Relaxed structures: Hf2GeSiO8

One point defect at a time was put into Hf2GeSiO8: O vacancy (next to 1 Ge); Si-on-Hf antisite (site 1 of 2). The perfect cell has 24 atoms. Its lattice was held, and the atoms relaxed.

A neutral Si-on-Hf antisite (site 1 of 2) in Hf2GeSiO8 (I-4), 24-atom cell, relaxed in PBEsol (Quantum ESPRESSO):
24
Lattice="2.5342 -5.6829 0 6.2224 -0.004 0 0 0 6.7714" pbc="T T T"
Si 3.94 -2.559 0
Ge 0.108 -0.07 0
O 4.085 -4.614 0.338
O 2.149 -2.924 0.265
O 7.901 -5.505 1.501
Hf 5.688 -5.535 1.643
O 6.207 -3.615 1.56
Si 1.349 -2.773 1.749
O 3.959 -2.112 1.694
O 1.376 -1.114 1.919
O 4.302 -4.569 3.064
O 2.017 -3.383 3.163
Ge 4.311 -2.8 3.386
Hf 0.034 -0.022 3.386
O 3.911 -0.467 3.609
O 5.924 -2.072 3.708
O 1.577 -0.804 4.853
Si 3.082 -0.105 5.023
Hf 7.37 -2.945 5.128
O 3.54 -2.758 5.078
O 5.827 -4.2 5.212
O 8.242 -4.979 5.271
O 5.877 -1.856 6.434
O 3.546 -0.774 6.506
